Monoclinic ZrNb5 from first principles

The starting structure is that of Nb (Im-3m), with 1/6 of the Nb replaced by Zr in one ordered arrangement.

We optimised the atoms and lattice with plane-wave PBE in VASP, keeping the symmetry. For comparison we relaxed it with the machine-learned potential MACE-MPA-0.

Computing times, on virtual CPUs of a shared server
Method | k-points | One run
PBE (VASP) | 12×8×5 | not given
r2SCAN (Quantum ESPRESSO) | 12×8×5 | 11 min on 8 CPUs
MACE-MPA-0 | n/a | under 1 s on 1 CPU
One run is the wall time to compute the 6-atom cell from scratch, at fixed geometry with those k-points, plus any analysis of its bands, orbitals and charges, which differs between methods.

The density of states is a broadened average over interpolated bands, and can be 20% or more from the value at the Fermi level itself. The k-mesh alone can make changes of about 3% in the density of states, so its trend here is hardly resolved.

data_ZrNb5
_symmetry_space_group_name_H-M 'P2/m'
_symmetry_Int_Tables_number 10
_cell_length_a 2.936
_cell_length_b 4.668
_cell_length_c 8.225
_cell_angle_alpha 90
_cell_angle_beta 90.5
_cell_angle_gamma 90
loop_
_atom_site_label
_atom_site_fract_x
_atom_site_fract_y
_atom_site_fract_z
Zr1 0.5 0 0.5
Nb1 0.1611 0 0.1598
Nb2 0.5 0.5 0
Nb3 0.128 0.5 0.676

At 0 K, PBE finds no imaginary vibration at the zone centre. In PBE it is unstable against its elements.

Property | PBE | MACE-MPA-0
Formation energy (eV/atom) | 0.039 | 0.034
Volume per atom (Å³) | 18.79 | 18.98
Bulk modulus (GPa) | n/a | 145
Density of states at E_F (states/eV per atom) | 1.50 | n/a
Highest phonon at Γ (cm⁻¹) | 169 | 172

It has no band gap in PBE, and the states at the Fermi level are mainly Nb d.